Relaxed structures: CaGeSi

Films of CaGeSi with (11-20) faces were cut to different thicknesses. Each has the bulk's composition, and bare surfaces. The in-plane lattice was held at the bulk's, and all atoms relaxed.

The (11-20) surface of CaGeSi (R3m), 3.9 Å film, relaxed in PBE:
6
Lattice="5.7423 0.0009 0 -2.6814 6.2424 0 0 0 14.9618" pbc="T T F"
Ca -1.286 3.038 6.54
Ge 1.702 4.169 6.459
Si 1.351 1.907 7.313
Si -0.045 5.525 7.429
Ca 2.957 5.934 8.44
Ge 3.171 1.278 8.704
